Relaxed structures: Ba3Ti2SnO9

In Ba3Ti2SnO9, every Sn atom was replaced by Zr or Pb. Each began in the structure of Ba3Ti2SnO9, and the atoms and the lattice relaxed within its symmetry.

Ba3Ti2ZrO9 (Amm2), unstable to distortion according to a learned potential, relaxed in PBE (VASP):
{"group": "Amm2", "cell": {"a": 4.095, "b": 17.416, "c": 5.826}, "sites": [["Ba", "2a", 0, 0, 0.3346], ["Ba", "4d", 0, 0.1715, 0.8403], ["O", "2a", 0, 0, 0.8128], ["O", "4d", 0, 0.1682, 0.3247], ["O", "4e", 0.5, 0.0862, 0.0822], ["O", "4e", 0.5, 0.0866, 0.5648], ["O", "4e", 0.5, 0.2476, 0.5653], ["Ti", "4e", 0.5, 0.1665, 0.3478], ["Zr", "2b", 0.5, 0, 0.8421]]}
